Relaxed structures: PrTiO3

In PrTiO3, a fraction x of the Ti atoms was replaced by Al. Every composition used one cell of 10 atoms with 2 of these sites, and the atoms and the lattice relaxed.

PrAlO3 (R-3c), spin-polarized, relaxed in PBE (VASP):
{"group": "R-3c", "cell": {"a": 5.366, "c": 13.033}, "sites": [["Al", "6b", 0, 0, 0], ["O", "18e", 0, 0.4514, 0.75], ["Pr", "6a", 0, 0, 0.25]]}
